Relaxed structures: CaZr3N4

One point defect at a time was put into CaZr3N4: N vacancy (next to 6 Zr); Ca vacancy; Zr vacancy (site 2 of 2). The perfect cell has 48 atoms. Its lattice was held, and the atoms relaxed.

CaZr3N4 (P63/mmc), relaxed in r2SCAN:
{"group": "P6_3/mmc", "cell": {"a": 3.266, "c": 21.878}, "sites": [["Ca", "2c", "1/3", "2/3", 0.25], ["N", "4e", 0, 0, 0.176], ["N", "4f", "1/3", "2/3", 0.061], ["Zr", "2a", 0, 0, 0], ["Zr", "4f", "1/3", "2/3", 0.622]]}

CaZr3N4 (P63/mmc), relaxed in PBEsol:
{"group": "P6_3/mmc", "cell": {"a": 3.242, "c": 21.709}, "sites": [["Ca", "2d", "1/3", "2/3", 0.75], ["N", "4e", 0, 0, 0.1763], ["N", "4f", "1/3", "2/3", 0.5608], ["Zr", "2a", 0, 0, 0], ["Zr", "4f", "1/3", "2/3", 0.1219]]}

A neutral N vacancy (next to 6 Zr) in CaZr3N4 (P63/mmc), 48-atom cell, relaxed in r2SCAN:
{"group": "P31m", "cell": {"a": 5.656, "c": 21.878}, "sites": [["Ca", "1a", 0, 0, 0.2489], ["Ca", "2b", "1/3", "2/3", 0.2514], ["Ca", "3c", 0, 0.3329, 0.7496], ["N", "1a", 0, 0, 0.4389], ["N", "2b", "1/3", "2/3", 0.0615], ["N", "2b", "1/3", "2/3", 0.4392], ["N", "3c", 0, 0.333, 0.5609], ["N", "3c", 0, 0.3343, 0.9385], ["N", "3c", 0, 0.6665, 0.8237], ["N", "3c", 0, 0.6666, 0.3241], ["N", "3c", 0, 0.667, 0.676], ["N", "3c", 0, 0.6692, 0.176], ["Zr", "1a", 0, 0, 0.6221], ["Zr", "1a", 0, 0, 0.8795], ["Zr", "2b", "1/3", "2/3", 0.6216], ["Zr", "2b", "1/3", "2/3", 0.8771], ["Zr", "3c", 0, 0.3321, 0.3781], ["Zr", "3c", 0, 0.3514, 0.1231], ["Zr", "3c", 0, 0.6527, 0.9992], ["Zr", "3c", 0, 0.668, 0.5002]]}

A neutral N vacancy (next to 6 Zr) in CaZr3N4 (P63/mmc), 48-atom cell, relaxed in PBEsol:
{"group": "P31m", "cell": {"a": 5.615, "c": 21.709}, "sites": [["Ca", "1a", 0, 0, 0.2491], ["Ca", "2b", "1/3", "2/3", 0.2515], ["Ca", "3c", 0, 0.3329, 0.7496], ["N", "1a", 0, 0, 0.4391], ["N", "2b", "1/3", "2/3", 0.0613], ["N", "2b", "1/3", "2/3", 0.4393], ["N", "3c", 0, 0.3331, 0.5607], ["N", "3c", 0, 0.3339, 0.9389], ["N", "3c", 0, 0.6664, 0.8234], ["N", "3c", 0, 0.6666, 0.3237], ["N", "3c", 0, 0.6669, 0.6763], ["N", "3c", 0, 0.6692, 0.1762], ["Zr", "1a", 0, 0, 0.6219], ["Zr", "1a", 0, 0, 0.8797], ["Zr", "2b", "1/3", "2/3", 0.6216], ["Zr", "2b", "1/3", "2/3", 0.877], ["Zr", "3c", 0, 0.3324, 0.378], ["Zr", "3c", 0, 0.3518, 0.1232], ["Zr", "3c", 0, 0.6508, 0.9989], ["Zr", "3c", 0, 0.6675, 0.5001]]}

A neutral Ca vacancy in CaZr3N4 (P63/mmc), 48-atom cell, relaxed in r2SCAN:
{"group": "P-62m", "cell": {"a": 5.656, "c": 21.878}, "sites": [["Ca", "2c", "1/3", "2/3", 0], ["Ca", "3g", 0, 0.3344, 0.5], ["N", "2e", 0, 0, 0.189], ["N", "4h", "1/3", "2/3", 0.1905], ["N", "6i", 0, 0.332, 0.3112], ["N", "6i", 0, 0.6542, 0.0781], ["N", "6i", 0, 0.6678, 0.4263], ["Zr", "2e", 0, 0, 0.3732], ["Zr", "4h", "1/3", "2/3", 0.3715], ["Zr", "6i", 0, 0.3275, 0.1263], ["Zr", "6i", 0, 0.6697, 0.2511]]}

A neutral Ca vacancy in CaZr3N4 (P63/mmc), 48-atom cell, relaxed in PBEsol:
{"group": "P-62m", "cell": {"a": 5.615, "c": 21.709}, "sites": [["Ca", "2c", "1/3", "2/3", 0], ["Ca", "3g", 0, 0.334, 0.5], ["N", "2e", 0, 0, 0.1893], ["N", "4h", "1/3", "2/3", 0.1903], ["N", "6i", 0, 0.3324, 0.311], ["N", "6i", 0, 0.655, 0.0776], ["N", "6i", 0, 0.6674, 0.4266], ["Zr", "2e", 0, 0, 0.3728], ["Zr", "4h", "1/3", "2/3", 0.3717], ["Zr", "6i", 0, 0.3277, 0.1264], ["Zr", "6i", 0, 0.6687, 0.251]]}

A neutral Zr vacancy (site 2 of 2) in CaZr3N4 (P63/mmc), 48-atom cell, relaxed in r2SCAN:
{"group": "P31m", "cell": {"a": 5.656, "c": 21.878}, "sites": [["Ca", "1a", 0, 0, 0.2501], ["Ca", "2b", "1/3", "2/3", 0.2504], ["Ca", "3c", 0, 0.3179, 0.7468], ["N", "1a", 0, 0, 0.0607], ["N", "1a", 0, 0, 0.4396], ["N", "2b", "1/3", "2/3", 0.0613], ["N", "2b", "1/3", "2/3", 0.4397], ["N", "3c", 0, 0.3341, 0.9392], ["N", "3c", 0, 0.3519, 0.5532], ["N", "3c", 0, 0.6215, 0.6791], ["N", "3c", 0, 0.666, 0.8257], ["N", "3c", 0, 0.6667, 0.3235], ["N", "3c", 0, 0.6668, 0.1757], ["Zr", "1a", 0, 0, 0.879], ["Zr", "2b", "1/3", "2/3", 0.6282], ["Zr", "2b", "1/3", "2/3", 0.8769], ["Zr", "3c", 0, 0.3333, 0.3774], ["Zr", "3c", 0, 0.3346, 0.1221], ["Zr", "3c", 0, 0.664, 0.0004], ["Zr", "3c", 0, 0.673, 0.5023]]}

A neutral Zr vacancy (site 2 of 2) in CaZr3N4 (P63/mmc), 48-atom cell, relaxed in PBEsol:
{"group": "P31m", "cell": {"a": 5.615, "c": 21.709}, "sites": [["Ca", "1a", 0, 0, 0.2502], ["Ca", "2b", "1/3", "2/3", 0.2504], ["Ca", "3c", 0, 0.3189, 0.7467], ["N", "1a", 0, 0, 0.0608], ["N", "1a", 0, 0, 0.4395], ["N", "2b", "1/3", "2/3", 0.061], ["N", "2b", "1/3", "2/3", 0.4398], ["N", "3c", 0, 0.3337, 0.9393], ["N", "3c", 0, 0.3505, 0.5538], ["N", "3c", 0, 0.623, 0.6792], ["N", "3c", 0, 0.6661, 0.8253], ["N", "3c", 0, 0.6667, 0.176], ["N", "3c", 0, 0.6668, 0.3232], ["Zr", "1a", 0, 0, 0.8784], ["Zr", "2b", "1/3", "2/3", 0.6275], ["Zr", "2b", "1/3", "2/3", 0.8771], ["Zr", "3c", 0, 0.3335, 0.3776], ["Zr", "3c", 0, 0.3339, 0.1222], ["Zr", "3c", 0, 0.6655, 0.0003], ["Zr", "3c", 0, 0.673, 0.5022]]}
